Relaxed structures: CoMnO3

Biaxial strain was applied to CoMnO3 in the (0001) plane. Positive strain is tensile. The atoms and the rest of the lattice relaxed, so that the only stress is the imposed one.

CoMnO3 (R-3), spin-polarized, not the ground state, relaxed in PBEsol (VASP):
{"group": "R-3", "cell": {"a": 4.85, "c": 13.715}, "sites": [["Co", "6c", 0, 0, 0.3502], ["Mn", "6c", 0, 0, 0.159], ["O", "18f", 0.0127, 0.36, 0.4212]]}

CoMnO3 (R-3), -1.6% biaxial strain in the (0001) plane, spin-polarized, not the ground state, relaxed in PBEsol (VASP):
{"group": "R-3", "cell": {"a": 4.772, "c": 13.925}, "sites": [["Co", "6c", 0, 0, 0.3483], ["Mn", "6c", 0, 0, 0.1595], ["O", "18f", 0.0115, 0.6536, 0.4212]]}

CoMnO3 (R-3), -0.8% biaxial strain in the (0001) plane, spin-polarized, not the ground state, relaxed in PBEsol (VASP):
{"group": "R-3", "cell": {"a": 4.811, "c": 13.824}, "sites": [["Co", "6c", 0, 0, 0.3493], ["Mn", "6c", 0, 0, 0.1593], ["O", "18f", 0.012, 0.359, 0.4212]]}

CoMnO3 (R-3), +0.8% biaxial strain in the (0001) plane, spin-polarized, not the ground state, relaxed in PBEsol (VASP):
{"group": "R-3", "cell": {"a": 4.889, "c": 13.606}, "sites": [["Co", "6c", 0, 0, 0.3512], ["Mn", "6c", 0, 0, 0.1587], ["O", "18f", 0.0134, 0.3609, 0.4212]]}

CoMnO3 (R-3), +1.6% biaxial strain in the (0001) plane, spin-polarized, not the ground state, relaxed in PBEsol (VASP):
{"group": "R-3", "cell": {"a": 4.928, "c": 13.495}, "sites": [["Co", "6c", 0, 0, 0.3522], ["Mn", "6c", 0, 0, 0.1585], ["O", "18f", 0.0141, 0.3617, 0.4211]]}

CoMnO3 (R-3), +1.6% biaxial strain in the (0001) plane, other dimensions held, spin-polarized, not the ground state, relaxed in PBEsol (VASP):
{"group": "R-3", "cell": {"a": 4.928, "c": 13.716}, "sites": [["Co", "6c", 0, 0, 0.3518], ["Mn", "6c", 0, 0, 0.1588], ["O", "18f", 0.0144, 0.3623, 0.4216]]}
